Relaxed structures: CSi3

In CSi3, every Si atom was replaced by Sn or Pb. Each began in the structure of CSi3, and the atoms and the lattice relaxed within its symmetry.

CSn3 (Pm), unstable to distortion according to a learned potential, relaxed in PBEsol:
{"group": "Pm", "cell": {"a": 7.885, "b": 3.431, "c": 10.971, "beta": 98.56}, "sites": [["C", "1a", 0.7391, 0, 0.6023], ["C", "1b", 0.154, 0.5, 0.8759], ["C", "1b", 0.9886, 0.5, 0.832], ["Sn", "1a", 0.2045, 0, 0.2056], ["Sn", "1a", 0.3112, 0, 0.9629], ["Sn", "1a", 0.811, 0, 0.8012], ["Sn", "1a", 0.8307, 0, 0.2242], ["Sn", "1a", 0.9688, 0, 0.5088], ["Sn", "1b", 0.2588, 0.5, 0.6669], ["Sn", "1b", 0.5129, 0.5, 0.2801], ["Sn", "1b", 0.5755, 0.5, 0.5448], ["Sn", "1b", 0.6448, 0.5, 0.9951]]}
